Relaxed structures: Hf2ZrS6

A uniaxial stress strained Hf2ZrS6 along [100]. Positive strain is tensile. Indices refer to the conventional cell of the ordered crystal (Cm). The atoms and the rest of the lattice relaxed, so that the only stress is the imposed one.

Hf2ZrS6 (Cm), relaxed in SOGGA (VASP):
{"group": "Cm", "cell": {"a": 18.585, "b": 3.608, "c": 5.753, "beta": 90.99}, "sites": [["Hf", "2a", 0.3337, 0, 0.4886], ["Hf", "2a", 0.4992, 0.5, 0.0002], ["S", "2a", 0.0529, 0.5, 0.2449], ["S", "2a", 0.113, 0, 0.7597], ["S", "2a", 0.2188, 0, 0.256], ["S", "2a", 0.2834, 0.5, 0.743], ["S", "2a", 0.386, 0.5, 0.2432], ["S", "2a", 0.4463, 0, 0.7519], ["Zr", "2a", 0.1667, 0.5, 0.5124]]}

Hf2ZrS6 (Cm), relaxed in r2SCAN+D3(BJ)-ATM+SOC (our DFT code):
{"group": "Cm", "cell": {"a": 18.724, "b": 3.673, "c": 5.843, "beta": 90.59}, "sites": [["Hf", "2a", 0.335, 0, 0.4926], ["Hf", "2a", 0.4992, 0.5, 0.0001], ["S", "2a", 0.0536, 0.5, 0.2356], ["S", "2a", 0.1114, 0, 0.7496], ["S", "2a", 0.2203, 0, 0.2621], ["S", "2a", 0.282, 0.5, 0.7368], ["S", "2a", 0.3879, 0.5, 0.2536], ["S", "2a", 0.4454, 0, 0.7613], ["Zr", "2a", 0.1654, 0.5, 0.5082]]}

Hf2ZrS6 (Cm), relaxed in r2SCAN0 (our DFT code):
{"group": "Cm", "cell": {"a": 18.692, "b": 3.692, "c": 5.925, "beta": 90.48}, "sites": [["Hf", "2a", 0.3356, 0, 0.4937], ["Hf", "2a", 0.4993, 0.5, 0.0003], ["S", "2a", 0.0549, 0.5, 0.2281], ["S", "2a", 0.1103, 0, 0.7419], ["S", "2a", 0.2204, 0, 0.2686], ["S", "2a", 0.2813, 0.5, 0.7311], ["S", "2a", 0.389, 0.5, 0.2602], ["S", "2a", 0.4444, 0, 0.7689], ["Zr", "2a", 0.1647, 0.5, 0.5073]]}

Hf2ZrS6 (Cm), relaxed in HSE06 (our DFT code):
{"group": "Cm", "cell": {"a": 18.675, "b": 3.691, "c": 5.99, "beta": 90.42}, "sites": [["Hf", "2a", 0.3356, 0, 0.4946], ["Hf", "2a", 0.4994, 0.5, 0.0004], ["S", "2a", 0.0563, 0.5, 0.2232], ["S", "2a", 0.1091, 0, 0.7365], ["S", "2a", 0.2206, 0, 0.2707], ["S", "2a", 0.2809, 0.5, 0.7294], ["S", "2a", 0.3902, 0.5, 0.2649], ["S", "2a", 0.4432, 0, 0.7738], ["Zr", "2a", 0.1647, 0.5, 0.5065]]}

Hf2ZrS6 (Cm), relaxed in vdW-DF (SIESTA):
{"group": "Cm", "cell": {"a": 18.981, "b": 3.73, "c": 5.929, "beta": 90.7}, "sites": [["Hf", "2a", 0.335, 0, 0.4908], ["Hf", "2a", 0.4991, 0.5, 0.0004], ["S", "2a", 0.053, 0.5, 0.2355], ["S", "2a", 0.1119, 0, 0.7503], ["S", "2a", 0.2199, 0, 0.2643], ["S", "2a", 0.2824, 0.5, 0.7349], ["S", "2a", 0.3872, 0.5, 0.2526], ["S", "2a", 0.4462, 0, 0.761], ["Zr", "2a", 0.1654, 0.5, 0.5103]]}

Hf2ZrS6 (Cm), -1% uniaxial strain along [100], relaxed in r2SCAN (our DFT code):
{"group": "Cm", "cell": {"a": 18.559, "b": 3.699, "c": 5.971, "beta": 90.4}, "sites": [["Hf", "2a", 0.3357, 0, 0.4946], ["Hf", "2a", 0.4992, 0.5, 0.0002], ["S", "2a", 0.0552, 0.5, 0.2264], ["S", "2a", 0.1099, 0, 0.7416], ["S", "2a", 0.2206, 0, 0.2678], ["S", "2a", 0.2814, 0.5, 0.7313], ["S", "2a", 0.3895, 0.5, 0.2618], ["S", "2a", 0.444, 0, 0.7702], ["Zr", "2a", 0.1645, 0.5, 0.5062]]}

Hf2ZrS6 (Cm), -1% uniaxial strain along [100], relaxed in PBEsol (our DFT code):
{"group": "Cm", "cell": {"a": 18.461, "b": 3.639, "c": 5.845, "beta": 90.9}, "sites": [["Hf", "2a", 0.3343, 0, 0.4895], ["Hf", "2a", 0.4992, 0.5, 0.0001], ["S", "2a", 0.0535, 0.5, 0.2394], ["S", "2a", 0.1127, 0, 0.7555], ["S", "2a", 0.2185, 0, 0.2608], ["S", "2a", 0.2833, 0.5, 0.7386], ["S", "2a", 0.3866, 0.5, 0.2475], ["S", "2a", 0.4459, 0, 0.7572], ["Zr", "2a", 0.1658, 0.5, 0.5115]]}

Hf2ZrS6 (Cm), -1% uniaxial strain along [100], relaxed in SOGGA (VASP):
{"group": "Cm", "cell": {"a": 18.398, "b": 3.616, "c": 5.792, "beta": 90.98}, "sites": [["Hf", "2a", 0.334, 0, 0.4884], ["Hf", "2a", 0.4992, 0.5, 0], ["S", "2a", 0.0527, 0.5, 0.2438], ["S", "2a", 0.1137, 0, 0.761], ["S", "2a", 0.2182, 0, 0.2575], ["S", "2a", 0.2839, 0.5, 0.7415], ["S", "2a", 0.3856, 0.5, 0.2428], ["S", "2a", 0.4467, 0, 0.7525], ["Zr", "2a", 0.1662, 0.5, 0.5126]]}

Hf2ZrS6 (Cm), -1% uniaxial strain along [100], relaxed in r2SCAN+D3(BJ)-ATM+SOC (our DFT code):
{"group": "Cm", "cell": {"a": 18.538, "b": 3.682, "c": 5.881, "beta": 90.55}, "sites": [["Hf", "2a", 0.3352, 0, 0.4929], ["Hf", "2a", 0.4991, 0.5, 0], ["S", "2a", 0.0536, 0.5, 0.2341], ["S", "2a", 0.1116, 0, 0.7496], ["S", "2a", 0.22, 0, 0.2631], ["S", "2a", 0.2822, 0.5, 0.7357], ["S", "2a", 0.3878, 0.5, 0.2543], ["S", "2a", 0.4455, 0, 0.7625], ["Zr", "2a", 0.1649, 0.5, 0.5078]]}

Hf2ZrS6 (Cm), -1% uniaxial strain along [100], relaxed in r2SCAN0 (our DFT code):
{"group": "Cm", "cell": {"a": 18.506, "b": 3.7, "c": 5.969, "beta": 90.4}, "sites": [["Hf", "2a", 0.0007, 0, 0.9998], ["Hf", "2a", 0.164, 0.5, 0.5057], ["S", "2a", 0.0558, 0.5, 0.2289], ["S", "2a", 0.1107, 0, 0.7382], ["S", "2a", 0.2186, 0, 0.2702], ["S", "2a", 0.2797, 0.5, 0.7303], ["S", "2a", 0.3898, 0.5, 0.2593], ["S", "2a", 0.4448, 0, 0.7743], ["Zr", "2a", 0.3357, 0, 0.4934]]}

Hf2ZrS6 (Cm), -1% uniaxial strain along [100], relaxed in HSE06 (our DFT code):
{"group": "Cm", "cell": {"a": 18.489, "b": 3.699, "c": 6.044, "beta": 90.27}, "sites": [["Hf", "2a", 0.336, 0, 0.496], ["Hf", "2a", 0.4994, 0.5, 0.0003], ["S", "2a", 0.0571, 0.5, 0.2191], ["S", "2a", 0.1085, 0, 0.7334], ["S", "2a", 0.2208, 0, 0.272], ["S", "2a", 0.2806, 0.5, 0.7281], ["S", "2a", 0.3909, 0.5, 0.2684], ["S", "2a", 0.4425, 0, 0.7777], ["Zr", "2a", 0.1642, 0.5, 0.505]]}

Hf2ZrS6 (Cm), +1% uniaxial strain along [100], relaxed in r2SCAN (our DFT code):
{"group": "Cm", "cell": {"a": 18.934, "b": 3.682, "c": 5.885, "beta": 90.55}, "sites": [["Hf", "2a", 0.3351, 0, 0.4932], ["Hf", "2a", 0.4991, 0.5, 0.0004], ["S", "2a", 0.0548, 0.5, 0.2308], ["S", "2a", 0.11, 0, 0.7437], ["S", "2a", 0.2209, 0, 0.2657], ["S", "2a", 0.2814, 0.5, 0.7337], ["S", "2a", 0.3891, 0.5, 0.2587], ["S", "2a", 0.4443, 0, 0.7661], ["Zr", "2a", 0.1654, 0.5, 0.5078]]}

Hf2ZrS6 (Cm), +1% uniaxial strain along [100], relaxed in PBEsol (our DFT code):
{"group": "Cm", "cell": {"a": 18.834, "b": 3.623, "c": 5.767, "beta": 90.93}, "sites": [["Hf", "2a", 0.0007, 0, 0.9996], ["Hf", "2a", 0.1663, 0.5, 0.5104], ["S", "2a", 0.0546, 0.5, 0.2443], ["S", "2a", 0.1129, 0, 0.7523], ["S", "2a", 0.2174, 0, 0.2587], ["S", "2a", 0.2806, 0.5, 0.7417], ["S", "2a", 0.3882, 0.5, 0.2461], ["S", "2a", 0.4461, 0, 0.7585], ["Zr", "2a", 0.3333, 0, 0.4884]]}

Hf2ZrS6 (Cm), +1% uniaxial strain along [100], relaxed in SOGGA (VASP):
{"group": "Cm", "cell": {"a": 18.77, "b": 3.6, "c": 5.718, "beta": 90.99}, "sites": [["Hf", "2a", 0.3334, 0, 0.4888], ["Hf", "2a", 0.4992, 0.5, 0.0004], ["S", "2a", 0.0532, 0.5, 0.2455], ["S", "2a", 0.1125, 0, 0.7585], ["S", "2a", 0.2193, 0, 0.2549], ["S", "2a", 0.283, 0.5, 0.7443], ["S", "2a", 0.3863, 0.5, 0.2437], ["S", "2a", 0.446, 0, 0.7515], ["Zr", "2a", 0.1671, 0.5, 0.5124]]}

Hf2ZrS6 (Cm), +1% uniaxial strain along [100], relaxed in r2SCAN+D3(BJ)-ATM+SOC (our DFT code):
{"group": "Cm", "cell": {"a": 18.912, "b": 3.665, "c": 5.807, "beta": 90.64}, "sites": [["Hf", "2a", 0.3347, 0, 0.4923], ["Hf", "2a", 0.4991, 0.5, 0.0003], ["S", "2a", 0.0537, 0.5, 0.2368], ["S", "2a", 0.1111, 0, 0.7495], ["S", "2a", 0.2206, 0, 0.2613], ["S", "2a", 0.2818, 0.5, 0.7378], ["S", "2a", 0.3879, 0.5, 0.2532], ["S", "2a", 0.4453, 0, 0.7603], ["Zr", "2a", 0.1658, 0.5, 0.5086]]}

Hf2ZrS6 (Cm), +1% uniaxial strain along [100], relaxed in r2SCAN0 (our DFT code):
{"group": "Cm", "cell": {"a": 18.88, "b": 3.683, "c": 5.884, "beta": 90.54}, "sites": [["Hf", "2a", 0.3353, 0, 0.4932], ["Hf", "2a", 0.4993, 0.5, 0.0004], ["S", "2a", 0.0548, 0.5, 0.2299], ["S", "2a", 0.1103, 0, 0.7426], ["S", "2a", 0.2206, 0, 0.2675], ["S", "2a", 0.2812, 0.5, 0.7322], ["S", "2a", 0.3889, 0.5, 0.2591], ["S", "2a", 0.4445, 0, 0.7672], ["Zr", "2a", 0.1651, 0.5, 0.5079]]}

Hf2ZrS6 (Cm), +1% uniaxial strain along [100], relaxed in HSE06 (our DFT code):
{"group": "Cm", "cell": {"a": 18.863, "b": 3.682, "c": 5.94, "beta": 90.53}, "sites": [["Hf", "2a", 0.3353, 0, 0.4935], ["Hf", "2a", 0.4993, 0.5, 0.0004], ["S", "2a", 0.0558, 0.5, 0.2263], ["S", "2a", 0.1095, 0, 0.7388], ["S", "2a", 0.2205, 0, 0.2695], ["S", "2a", 0.281, 0.5, 0.7308], ["S", "2a", 0.3897, 0.5, 0.2622], ["S", "2a", 0.4437, 0, 0.7706], ["Zr", "2a", 0.1652, 0.5, 0.5078]]}

Hf2ZrS6 (Cm), +2% uniaxial strain along [100], relaxed in r2SCAN (our DFT code):
{"group": "Cm", "cell": {"a": 19.121, "b": 3.674, "c": 5.848, "beta": 90.61}, "sites": [["Hf", "2a", 0.3348, 0, 0.4927], ["Hf", "2a", 0.4991, 0.5, 0.0004], ["S", "2a", 0.0547, 0.5, 0.2322], ["S", "2a", 0.11, 0, 0.744], ["S", "2a", 0.2211, 0, 0.2649], ["S", "2a", 0.2813, 0.5, 0.7346], ["S", "2a", 0.389, 0.5, 0.2579], ["S", "2a", 0.4443, 0, 0.7648], ["Zr", "2a", 0.1658, 0.5, 0.5084]]}

Hf2ZrS6 (Cm), +2% uniaxial strain along [100], relaxed in PBEsol (our DFT code):
{"group": "Cm", "cell": {"a": 19.02, "b": 3.615, "c": 5.732, "beta": 90.94}, "sites": [["Hf", "2a", 0.3335, 0, 0.4895], ["Hf", "2a", 0.4992, 0.5, 0.0005], ["S", "2a", 0.0541, 0.5, 0.2421], ["S", "2a", 0.1114, 0, 0.7532], ["S", "2a", 0.2198, 0, 0.2574], ["S", "2a", 0.2823, 0.5, 0.7424], ["S", "2a", 0.3874, 0.5, 0.2479], ["S", "2a", 0.4452, 0, 0.7552], ["Zr", "2a", 0.1671, 0.5, 0.5118]]}

Hf2ZrS6 (Cm), +2% uniaxial strain along [100], relaxed in SOGGA (VASP):
{"group": "Cm", "cell": {"a": 18.956, "b": 3.592, "c": 5.684, "beta": 91.0}, "sites": [["Hf", "2a", 0.3332, 0, 0.4888], ["Hf", "2a", 0.4992, 0.5, 0.0005], ["S", "2a", 0.0535, 0.5, 0.246], ["S", "2a", 0.112, 0, 0.7574], ["S", "2a", 0.2197, 0, 0.254], ["S", "2a", 0.2827, 0.5, 0.7454], ["S", "2a", 0.3867, 0.5, 0.2441], ["S", "2a", 0.4456, 0, 0.7512], ["Zr", "2a", 0.1675, 0.5, 0.5125]]}

Hf2ZrS6 (Cm), +2% uniaxial strain along [100], relaxed in r2SCAN+D3(BJ)-ATM+SOC (our DFT code):
{"group": "Cm", "cell": {"a": 19.1, "b": 3.657, "c": 5.773, "beta": 90.67}, "sites": [["Hf", "2a", 0.3344, 0, 0.492], ["Hf", "2a", 0.4991, 0.5, 0.0004], ["S", "2a", 0.0538, 0.5, 0.2377], ["S", "2a", 0.1109, 0, 0.7492], ["S", "2a", 0.2209, 0, 0.2606], ["S", "2a", 0.2816, 0.5, 0.7386], ["S", "2a", 0.3881, 0.5, 0.253], ["S", "2a", 0.4451, 0, 0.7595], ["Zr", "2a", 0.1661, 0.5, 0.509]]}

Hf2ZrS6 (Cm), +2% uniaxial strain along [100], relaxed in r2SCAN0 (our DFT code):
{"group": "Cm", "cell": {"a": 19.067, "b": 3.675, "c": 5.846, "beta": 90.58}, "sites": [["Hf", "2a", 0.335, 0, 0.4928], ["Hf", "2a", 0.4993, 0.5, 0.0005], ["S", "2a", 0.0547, 0.5, 0.2313], ["S", "2a", 0.1103, 0, 0.7429], ["S", "2a", 0.2208, 0, 0.2667], ["S", "2a", 0.2811, 0.5, 0.7332], ["S", "2a", 0.3889, 0.5, 0.2584], ["S", "2a", 0.4445, 0, 0.7659], ["Zr", "2a", 0.1655, 0.5, 0.5084]]}

Hf2ZrS6 (Cm), +2% uniaxial strain along [100], relaxed in HSE06 (our DFT code):
{"group": "Cm", "cell": {"a": 19.049, "b": 3.674, "c": 5.899, "beta": 90.6}, "sites": [["Hf", "2a", 0.0007, 0, 0.9995], ["Hf", "2a", 0.165, 0.5, 0.5071], ["S", "2a", 0.0562, 0.5, 0.2311], ["S", "2a", 0.1105, 0, 0.739], ["S", "2a", 0.219, 0, 0.2681], ["S", "2a", 0.2794, 0.5, 0.7315], ["S", "2a", 0.3904, 0.5, 0.2604], ["S", "2a", 0.4444, 0, 0.7718], ["Zr", "2a", 0.3344, 0, 0.4914]]}

Hf2ZrS6 (Cm), +2% uniaxial strain along [100], relaxed in vdW-DF (SIESTA):
{"group": "Cm", "cell": {"a": 19.361, "b": 3.714, "c": 5.863, "beta": 90.76}, "sites": [["Hf", "2a", 0.3344, 0, 0.4902], ["Hf", "2a", 0.499, 0.5, 0.0007], ["S", "2a", 0.0532, 0.5, 0.237], ["S", "2a", 0.1114, 0, 0.7494], ["S", "2a", 0.2206, 0, 0.2628], ["S", "2a", 0.282, 0.5, 0.7367], ["S", "2a", 0.3874, 0.5, 0.2525], ["S", "2a", 0.4459, 0, 0.7596], ["Zr", "2a", 0.1662, 0.5, 0.5111]]}

Hf2ZrS6 (Cm), +2% uniaxial strain along [100], other dimensions held, relaxed in r2SCAN (our DFT code):
{"group": "Cm", "cell": {"a": 19.121, "b": 3.691, "c": 5.926, "beta": 90.5}, "sites": [["Hf", "2a", 0.3352, 0, 0.494], ["Hf", "2a", 0.4991, 0.5, 0.0005], ["S", "2a", 0.0558, 0.5, 0.2257], ["S", "2a", 0.1087, 0, 0.7378], ["S", "2a", 0.2215, 0, 0.269], ["S", "2a", 0.2809, 0.5, 0.7306], ["S", "2a", 0.3903, 0.5, 0.2641], ["S", "2a", 0.4432, 0, 0.7711], ["Zr", "2a", 0.1654, 0.5, 0.5072]]}

Hf2ZrS6 (Cm), +2% uniaxial strain along [100], other dimensions held, relaxed in PBEsol (our DFT code):
{"group": "Cm", "cell": {"a": 19.02, "b": 3.631, "c": 5.804, "beta": 90.94}, "sites": [["Hf", "2a", 0.3339, 0, 0.49], ["Hf", "2a", 0.4992, 0.5, 0.0005], ["S", "2a", 0.055, 0.5, 0.2363], ["S", "2a", 0.1104, 0, 0.7479], ["S", "2a", 0.22, 0, 0.2618], ["S", "2a", 0.2822, 0.5, 0.7382], ["S", "2a", 0.3884, 0.5, 0.2532], ["S", "2a", 0.4443, 0, 0.7607], ["Zr", "2a", 0.1667, 0.5, 0.5114]]}

Hf2ZrS6 (Cm), +2% uniaxial strain along [100], other dimensions held, relaxed in SOGGA (VASP):
{"group": "Cm", "cell": {"a": 18.956, "b": 3.608, "c": 5.754, "beta": 91.01}, "sites": [["Hf", "2a", 0.0009, 0, 0.9995], ["Hf", "2a", 0.1665, 0.5, 0.5109], ["S", "2a", 0.0552, 0.5, 0.2435], ["S", "2a", 0.1124, 0, 0.751], ["S", "2a", 0.2174, 0, 0.2589], ["S", "2a", 0.2802, 0.5, 0.7416], ["S", "2a", 0.389, 0.5, 0.2474], ["S", "2a", 0.4457, 0, 0.7596], ["Zr", "2a", 0.3329, 0, 0.4877]]}

Hf2ZrS6 (Cm), +2% uniaxial strain along [100], other dimensions held, relaxed in r2SCAN+D3(BJ)-ATM+SOC (our DFT code):
{"group": "Cm", "cell": {"a": 19.1, "b": 3.674, "c": 5.843, "beta": 90.61}, "sites": [["Hf", "2a", 0.3348, 0, 0.4928], ["Hf", "2a", 0.4991, 0.5, 0.0004], ["S", "2a", 0.0546, 0.5, 0.2322], ["S", "2a", 0.1099, 0, 0.7443], ["S", "2a", 0.2211, 0, 0.2644], ["S", "2a", 0.2814, 0.5, 0.7349], ["S", "2a", 0.389, 0.5, 0.2579], ["S", "2a", 0.4443, 0, 0.7647], ["Zr", "2a", 0.1658, 0.5, 0.5083]]}

Hf2ZrS6 (Cm), +2% uniaxial strain along [100], other dimensions held, relaxed in r2SCAN0 (our DFT code):
{"group": "Cm", "cell": {"a": 19.067, "b": 3.691, "c": 5.923, "beta": 90.5}, "sites": [["Hf", "2a", 0.0008, 0, 0.9995], ["Hf", "2a", 0.1646, 0.5, 0.5061], ["S", "2a", 0.0565, 0.5, 0.2279], ["S", "2a", 0.1099, 0, 0.7356], ["S", "2a", 0.2193, 0, 0.2707], ["S", "2a", 0.2789, 0.5, 0.7293], ["S", "2a", 0.391, 0.5, 0.2632], ["S", "2a", 0.4442, 0, 0.7751], ["Zr", "2a", 0.3348, 0, 0.4926]]}

Hf2ZrS6 (Cm), +2% uniaxial strain along [100], other dimensions held, relaxed in HSE06 (our DFT code):
{"group": "Cm", "cell": {"a": 19.049, "b": 3.691, "c": 5.988, "beta": 90.46}, "sites": [["Hf", "2a", 0.3354, 0, 0.4947], ["Hf", "2a", 0.4993, 0.5, 0.0005], ["S", "2a", 0.0571, 0.5, 0.2201], ["S", "2a", 0.1079, 0, 0.7317], ["S", "2a", 0.2212, 0, 0.273], ["S", "2a", 0.2804, 0.5, 0.7275], ["S", "2a", 0.3912, 0.5, 0.2689], ["S", "2a", 0.4424, 0, 0.7767], ["Zr", "2a", 0.1651, 0.5, 0.5069]]}
